Bi8Pd3Rh (C2/m)

Bi8Pd3Rh was built from Sr2Pd (I4/mmm) by replacing Sr by Bi, then replacing 25% of the Pd by Rh in an ordered pattern.

We optimised the atoms and lattice with plane-wave r2SCAN, keeping the symmetry. For comparison we relaxed it with PBEsol, the machine-learned potential PET-MAD-S 1.6 and r2SCAN+D3(BJ)-ATM.

Computing times, on virtual CPUs of a shared AMD EPYC server
Method | k-points | One run
r2SCAN | 5×5×5 | 2.5 min on 1 CPU
PBEsol | 5×5×5 | 82 s on 1 CPU
r2SCAN+D3(BJ)-ATM | 5×5×5 | 90 s on 1 CPU
PET-MAD-S 1.6 | n/a | under 1 s on 1 CPU
One run is the wall time to compute the 12-atom cell from scratch, at fixed geometry with those k-points, plus any analysis of its bands, orbitals and charges, which differs between methods.

The density of states is a broadened average over interpolated bands, and can be 20% or more from the value at the Fermi level itself.

The crystal is monoclinic, C2/m (No. 12), with a = 9.575 Å, b = 9.600 Å, c = 6.972 Å, β = 110.1°. Its sites are Bi 4i (0.312, 0, 0.261), 8j (0.066, 0.246, 0.262), 4i (0.180, 0, 0.738); Rh 2a (0, 0, 0); Pd 4e (1/4, 1/4, 0), 2b (0, 1/2, 0).

Method | Formation energy (eV/atom) | Volume per atom (Å³) | Bulk modulus (GPa) | Density of states within 0.4 eV of E_F (states/eV per atom)
r2SCAN | −0.152 | 25.08 | n/a | 0.37
PBEsol | −0.223 | 23.93 | 64 | 0.37
PET-MAD-S 1.6 | −0.150 | 25.79 | 37 | n/a
r2SCAN+D3(BJ)-ATM | −0.173 | 24.50 | n/a | 0.36

It has no band gap in r2SCAN, and the states at the Fermi level are mainly Bi p.

At 0 K, r2SCAN finds no imaginary vibration at the zone centre, though PET-MAD-S 1.6 finds a vibration that is very soft or unstable.